Crystal record: KNaLi2Be4Sb4 (C2/m)

KNaLi2Be4Sb4 was derived from NaLiBe2P2 (P-3m1) by replacing 50% of the Na by K in an ordered pattern, then replacing P by Sb.

We optimised the atoms and lattice with plane-wave PBEsol in our DFT code, keeping the symmetry. We then ran the hybrid HSE06 (our DFT code) on the result. For comparison we relaxed it with the machine-learned potential PET-OMAD-S.

Computing times, on virtual CPUs of a shared Intel Xeon server
Method | k-points | One run
PBEsol (our DFT code) | 7×4×7 | 3.4 min on 1 CPU
mBEEF (VASP) | 7×4×7 | not given
r2SCAN (our DFT code) | 7×4×7 | 79 s on 2 CPUs
PBE0 (VASP) | 4×3×4 | not given
HSE06 (our DFT code) | 4×3×4 | 2.6 min on 2 CPUs
PET-OMAD-S | n/a | under 1 s on 1 CPU
One run is the wall time to compute the 12-atom cell from scratch, at fixed geometry with those k-points, plus any analysis of its bands, orbitals and charges, which differs between methods.

Spin-orbit coupling is left out of the properties listed below, though the crystal holds Sb. A review of the runs doubts the band gap and volume per atom from r2SCAN (our DFT code), as this method may have relaxed the cell to another structure than the given one.

Property | Method and value
Band gap (eV) | PBEsol gives 0.72, HSE06 gives 1.25
Formation energy (eV/atom) | PBEsol gives −0.211, PET-OMAD-S gives −0.220
Volume per atom (Å³) | PBEsol gives 20.46, PET-OMAD-S gives 20.39
Bulk modulus (GPa) | PBEsol gives 38, PET-OMAD-S gives 37
Harmonic-mean electron mass (m_e) | PBEsol gives 0.522

In PBEsol the gap is indirect; the valence edge is mainly Sb p. PBE0 typically makes a semiconductor's gap 0.5 eV too wide. The hybrid PBE0 in the program VASP disagrees on the band gap, giving 1.87 eV.

At 0 K, PBEsol finds no imaginary vibration at the zone centre.

The crystal is monoclinic (C2/m). Its primitive cell in fractional coordinates:
a, b, c = 4.144, 7.176, 9.248 Å; α, β, γ = 113.03°, 77.05°, 90°
Li 0.2476 0.7447 0.5048
Li 0.7524 0.2553 0.4952
Be 0.1909 0.1398 0.6183
Be 0.6794 0.654 0.6411
Be 0.8091 0.8602 0.3817
Be 0.3206 0.346 0.3589
K 0 0 0
Na 0.5 0.5 0
Sb 0.3546 0.974 0.2907
Sb 0.8549 0.485 0.2901
Sb 0.6454 0.026 0.7093
Sb 0.1451 0.515 0.7099